CsNaPb2Cl6 (P4/mmm)

CsNaPb2Cl6 was modelled from CsRbPb2I6 (P4/mmm; itself made from CsPbI3 by substitution) by replacing Rb by Na, then replacing I by Cl.

How was it computed?
We optimised the atoms and lattice with plane-wave PBEsol in VASP, keeping the symmetry. We then ran the hybrid HSE06@PBE (GPAW) on the result. For comparison we relaxed it with the machine-learned potential PET-OMat-S+D3(BJ).

Computing times, on virtual CPUs of a shared server
Method | k-points | One run
PBEsol (VASP) | 5×5×2 | not given
HSE06@PBE (GPAW) | 3×3×1 | 90 s on 2 CPUs
PET-OMat-S+D3(BJ) | n/a | 1.4 s on 1 CPU
One run is the wall time to compute the 10-atom cell from scratch, at fixed geometry with those k-points, plus any analysis of its bands, orbitals and charges, which differs between methods.

A machine-learned potential finds that this structure, once disturbed, distorts and gains at least 85 meV per atom. Spin-orbit coupling is left out of the properties listed below, though the crystal holds Pb.

Where are the atoms?
data_CsNaPb2Cl6
_symmetry_space_group_name_H-M 'P4/mmm'
_symmetry_Int_Tables_number 123
_cell_length_a 5.586
_cell_length_b 5.586
_cell_length_c 11.208
_cell_angle_alpha 90
_cell_angle_beta 90
_cell_angle_gamma 90
loop_
_atom_site_label
_atom_site_fract_x
_atom_site_fract_y
_atom_site_fract_z
Na1 0.5 0.5 0
Cl1 0 0 0
Cl2 0 0.5 0.2363
Cl3 0 0 0.5
Cs1 0.5 0.5 0.5
Pb1 0 0 0.2467

What does the calculation predict?
Property | Method and value
Band gap (eV) | PBEsol gives 1.87, HSE06@PBE gives 2.54
Formation energy (eV/atom) | PBEsol gives −1.383, PET-OMat-S+D3(BJ) gives −1.611
Volume per atom (Å³) | PBEsol gives 34.98, PET-OMat-S+D3(BJ) gives 37.01
Bulk modulus (GPa) | PET-OMat-S+D3(BJ) gives 20
Harmonic-mean electron mass (m_e) | PBEsol gives 0.268
Harmonic-mean hole mass (m_e) | PBEsol gives 0.18

In PBEsol the gap is direct; the valence edge is mainly Cl p and Pb s; the conduction edge is mainly Pb p.

What is known of its stability?
At 0 K, PBEsol finds it unstable, with imaginary vibration at the zone centre (down to 94i cm⁻¹).